Relaxed structures: Zr2Ni

In Zr2Ni, every Ni atom was replaced by Cu or Ga. Each began in the structure of Zr2Ni, and the atoms and the lattice relaxed within its symmetry.

Zr2Ga (I4/mcm), held on the lattice of Zr2Ni, relaxed in PBEsol (VASP):
{"group": "I4/mcm", "cell": {"a": 6.423, "c": 5.147}, "sites": [["Ga", "4a", 0, 0, 0.25], ["Zr", "8h", 0.1516, 0.3484, 0.5]]}
